Relaxed structures: Na12Np4O15N

A second N atom was put on O sites at different distances from the first, in N-doped Na3NpO4. All runs used one cell of 32 atoms, in which the atoms and the lattice relaxed.

Na12Np4O15N (Cmm2), spin-polarized, relaxed in PBEsol:
{"group": "Cmm2", "cell": {"a": 9.673, "b": 13.188, "c": 6.587}, "sites": [["N", "2a", 0, 0, 0.6981], ["Na", "4c", 0.25, 0.25, 0.2518], ["Na", "4c", 0.25, 0.25, 0.7493], ["Na", "4d", 0.249, 0.5, 0.7471], ["Na", "4d", 0.2497, 0, 0.2516], ["Na", "4e", 0, 0.1172, 0.9994], ["Na", "4e", 0, 0.3822, 0.5013], ["Np", "4e", 0, 0.1302, 0.5015], ["Np", "4e", 0, 0.3688, 0.0011], ["O", "2a", 0, 0, 0.2827], ["O", "2b", 0, 0.5, 0.2207], ["O", "2b", 0, 0.5, 0.7817], ["O", "4e", 0, 0.2487, 0.2537], ["O", "4e", 0, 0.2503, 0.7521], ["O", "8f", 0.2027, 0.3723, 0.0011], ["O", "8f", 0.2045, 0.128, 0.4986]]}

Na6Np2O7N (Cmmm), close pair, spin-polarized, relaxed in PBEsol:
{"group": "Cmmm", "cell": {"a": 9.732, "b": 13.153, "c": 6.573}, "sites": [["N", "4k", 0, 0, 0.1975], ["Na", "4i", 0, 0.3821, 0], ["Na", "4j", 0, 0.1167, 0.5], ["Na", "8m", 0.25, 0.25, 0.2472], ["Na", "8o", 0.2493, 0.5, 0.2459], ["Np", "4i", 0, 0.1293, 0], ["Np", "4j", 0, 0.3686, 0.5], ["O", "4l", 0, 0.5, 0.2808], ["O", "8n", 0, 0.2487, 0.2477], ["O", "8p", 0.2046, 0.1281, 0], ["O", "8q", 0.2005, 0.3717, 0.5]]}

Na6Np2O7N (Cm), middle pair, spin-polarized, relaxed in PBEsol:
{"group": "Cm", "cell": {"a": 13.118, "b": 9.781, "c": 6.556, "beta": 90.77}, "sites": [["N", "2a", 0.2486, 0, 0.7495], ["N", "2a", 0.4976, 0.5, 0.7014], ["Na", "2a", 0.116, 0, 0.0039], ["Na", "2a", 0.1176, 0.5, 0.5006], ["Na", "2a", 0.3827, 0.5, 0.0013], ["Na", "2a", 0.3835, 0, 0.4963], ["Na", "4b", 0, 0.2499, 0.2514], ["Na", "4b", 0.25, 0.2523, 0.7492], ["Na", "4b", 0.2502, 0.2477, 0.2518], ["Na", "4b", 0.4999, 0.249, 0.7473], ["Np", "2a", 0.1306, 0.5, 0.0004], ["Np", "2a", 0.1335, 0, 0.5076], ["Np", "2a", 0.366, 0, 0.9943], ["Np", "2a", 0.3707, 0.5, 0.5031], ["O", "2a", 0.0021, 0, 0.2871], ["O", "2a", 0.2497, 0, 0.2517], ["O", "2a", 0.2502, 0.5, 0.7521], ["O", "2a", 0.2528, 0.5, 0.2575], ["O", "2a", 0.4984, 0, 0.217], ["O", "2a", 0.4997, 0, 0.7785], ["O", "4b", 0.1271, 0.3006, 0.0021], ["O", "4b", 0.1283, 0.203, 0.4995], ["O", "4b", 0.3718, 0.2012, 0.9999], ["O", "4b", 0.3729, 0.299, 0.4977]]}

Na6Np2O7N (P1), far pair, spin-polarized, relaxed in PBEsol:
32
Lattice="6.5834 -0.0004 0.0036 -0.0039 4.8554 -6.6082 0.0033 4.8417 6.598" pbc="T T T"
Na 0.002 5.149 -5.061
Np 3.283 4.852 -4.879
O 1.628 4.86 -3.312
O 4.916 4.86 -3.323
Na 1.656 7.282 -3.29
Na 4.916 7.278 -3.288
O 3.3 1.959 -1.702
O 6.575 2.896 -1.717
Np 6.576 4.847 -1.742
O 6.575 6.804 -1.667
O 3.301 7.696 -1.674
Na 3.284 4.949 -1.56
Na 1.68 2.449 -0.038
Na 4.91 2.439 -0.034
O 1.446 4.842 -0.044
O 5.122 4.841 -0.041
Na 1.652 7.253 0.023
Na 4.941 7.264 0.027
O 4.712 9.693 -0.005
Na 3.283 4.763 1.551
O 3.301 1.96 1.692
N 6.577 2.936 1.678
Np 6.579 4.783 1.729
O 6.576 6.708 1.701
O 3.301 7.725 1.69
O 1.663 4.823 3.329
Na 1.649 7.25 3.285
Na 4.93 7.253 3.288
O 4.869 4.822 3.36
Np 3.283 4.826 4.888
Na 0.004 4.782 5.048
N 2.002 4.837 6.576
